Relaxed structures: Ag2CuAl

In Ag2CuAl, every Al atom was replaced by In or Sn. Each began in the structure of Ag2CuAl, and the atoms and the lattice relaxed within its symmetry.

Ag2CuAl (P2/m), relaxed in BEEF-vdW (VASP):
{"group": "P2/m", "cell": {"a": 4.807, "b": 2.922, "c": 4.867, "beta": 108.46}, "sites": [["Ag", "1a", 0, 0, 0], ["Ag", "1f", 0, 0.5, 0.5], ["Al", "1g", 0.5, 0, 0.5], ["Cu", "1e", 0.5, 0.5, 0]]}

Ag2CuAl (P2/m), relaxed in HISS (our DFT code):
{"group": "P2/m", "cell": {"a": 4.766, "b": 2.862, "c": 4.83, "beta": 108.53}, "sites": [["Ag", "1a", 0, 0, 0], ["Ag", "1f", 0, 0.5, 0.5], ["Al", "1g", 0.5, 0, 0.5], ["Cu", "1e", 0.5, 0.5, 0]]}

Ag2CuAl (P2/m), relaxed in HSE06 (our DFT code):
{"group": "P2/m", "cell": {"a": 4.767, "b": 2.867, "c": 4.837, "beta": 108.69}, "sites": [["Ag", "1a", 0, 0, 0], ["Ag", "1f", 0, 0.5, 0.5], ["Al", "1g", 0.5, 0, 0.5], ["Cu", "1e", 0.5, 0.5, 0]]}

Ag2CuAl (P2/m), relaxed in LDA (SIESTA):
{"group": "P2/m", "cell": {"a": 4.569, "b": 2.864, "c": 4.646, "beta": 106.61}, "sites": [["Ag", "1a", 0, 0, 0], ["Ag", "1f", 0, 0.5, 0.5], ["Al", "1g", 0.5, 0, 0.5], ["Cu", "1e", 0.5, 0.5, 0]]}

Ag2CuIn (Pmmm), relaxed in BEEF-vdW (VASP):
{"group": "Pmmm", "cell": {"a": 3.912, "b": 4.264, "c": 4.369}, "sites": [["Ag", "1a", 0, 0, 0], ["Ag", "1f", 0.5, 0.5, 0], ["Cu", "1g", 0, 0.5, 0.5], ["In", "1d", 0.5, 0, 0.5]]}

Ag2CuIn (Pmmm), relaxed in r2SCAN (our DFT code):
{"group": "Pmmm", "cell": {"a": 3.925, "b": 4.105, "c": 4.193}, "sites": [["Ag", "1a", 0, 0, 0], ["Ag", "1f", 0.5, 0.5, 0], ["Cu", "1g", 0, 0.5, 0.5], ["In", "1d", 0.5, 0, 0.5]]}

Ag2CuIn (Pmmm), relaxed in HISS (our DFT code):
{"group": "Pmmm", "cell": {"a": 4.027, "b": 4.129, "c": 4.135}, "sites": [["Ag", "1a", 0, 0, 0], ["Ag", "1f", 0.5, 0.5, 0], ["Cu", "1g", 0, 0.5, 0.5], ["In", "1d", 0.5, 0, 0.5]]}

Ag2CuIn (started in Pmmm), relaxed in LDA (SIESTA):
{"group": "P2/m", "cell": {"a": 3.879, "b": 4.021, "c": 4.097, "beta": 90.01}, "sites": [["Ag", "1a", 0, 0, 0], ["Ag", "1e", 0.5, 0.5, 0], ["Cu", "1f", 0, 0.5, 0.5], ["In", "1g", 0.5, 0, 0.5]]}

Ag2CuSn (Pmmm), relaxed in BEEF-vdW (VASP):
{"group": "Pmmm", "cell": {"a": 4.088, "b": 4.163, "c": 4.357}, "sites": [["Ag", "1a", 0, 0, 0], ["Ag", "1f", 0.5, 0.5, 0], ["Cu", "1d", 0.5, 0, 0.5], ["Sn", "1g", 0, 0.5, 0.5]]}

Ag2CuSn (Pmmm), relaxed in r2SCAN (our DFT code):
{"group": "Pmmm", "cell": {"a": 4.008, "b": 4.063, "c": 4.253}, "sites": [["Ag", "1a", 0, 0, 0], ["Ag", "1f", 0.5, 0.5, 0], ["Cu", "1d", 0.5, 0, 0.5], ["Sn", "1g", 0, 0.5, 0.5]]}

Ag2CuSn (started in Pmmm), relaxed in HSE06 (our DFT code) (doubtful: it relaxed to a cell whose proportions differ from the given one's by over 8%):
{"group": "P2/m", "cell": {"a": 3.856, "b": 4.261, "c": 4.324, "beta": 90.03}, "sites": [["Ag", "1a", 0, 0, 0], ["Ag", "1e", 0.5, 0.5, 0], ["Cu", "1f", 0, 0.5, 0.5], ["Sn", "1g", 0.5, 0, 0.5]]}

Ag2CuSn (Pmmm), relaxed in LDA (SIESTA):
{"group": "Pmmm", "cell": {"a": 3.948, "b": 3.99, "c": 4.159}, "sites": [["Ag", "1a", 0, 0, 0], ["Ag", "1f", 0.5, 0.5, 0], ["Cu", "1d", 0.5, 0, 0.5], ["Sn", "1g", 0, 0.5, 0.5]]}

Ag2CuSn (P2/m), held on the lattice of Ag2CuAl, relaxed in PBEsol (our DFT code):
{"group": "P2/m", "cell": {"a": 4.652, "b": 2.873, "c": 4.72, "beta": 108.09}, "sites": [["Ag", "1a", 0, 0, 0], ["Ag", "1f", 0, 0.5, 0.5], ["Cu", "1e", 0.5, 0.5, 0], ["Sn", "1g", 0.5, 0, 0.5]]}

Ag2CuSn (P2/m), held on the lattice of Ag2CuAl, relaxed in BEEF-vdW (VASP):
{"group": "P2/m", "cell": {"a": 4.807, "b": 2.922, "c": 4.867, "beta": 108.46}, "sites": [["Ag", "1a", 0, 0, 0], ["Ag", "1f", 0, 0.5, 0.5], ["Cu", "1e", 0.5, 0.5, 0], ["Sn", "1g", 0.5, 0, 0.5]]}

Ag2CuSn (P2/m), held on the lattice of Ag2CuAl, relaxed in r2SCAN (our DFT code):
{"group": "P2/m", "cell": {"a": 4.71, "b": 2.872, "c": 4.758, "beta": 108.07}, "sites": [["Ag", "1a", 0, 0, 0], ["Ag", "1f", 0, 0.5, 0.5], ["Cu", "1e", 0.5, 0.5, 0], ["Sn", "1g", 0.5, 0, 0.5]]}

Ag2CuSn (P2/m), held on the lattice of Ag2CuAl, relaxed in HISS (our DFT code):
{"group": "P2/m", "cell": {"a": 4.767, "b": 2.862, "c": 4.83, "beta": 108.53}, "sites": [["Ag", "1a", 0, 0, 0], ["Ag", "1f", 0, 0.5, 0.5], ["Cu", "1e", 0.5, 0.5, 0], ["Sn", "1g", 0.5, 0, 0.5]]}

Ag2CuSn (P2/m), held on the lattice of Ag2CuAl, relaxed in HSE06 (our DFT code):
{"group": "P2/m", "cell": {"a": 4.767, "b": 2.866, "c": 4.837, "beta": 108.69}, "sites": [["Ag", "1a", 0, 0, 0], ["Ag", "1f", 0, 0.5, 0.5], ["Cu", "1e", 0.5, 0.5, 0], ["Sn", "1g", 0.5, 0, 0.5]]}

Ag2CuSn (P2/m), held on the lattice of Ag2CuAl, relaxed in LDA (SIESTA):
{"group": "P2/m", "cell": {"a": 4.567, "b": 2.864, "c": 4.646, "beta": 106.58}, "sites": [["Ag", "1a", 0, 0, 0], ["Ag", "1f", 0, 0.5, 0.5], ["Cu", "1e", 0.5, 0.5, 0], ["Sn", "1g", 0.5, 0, 0.5]]}
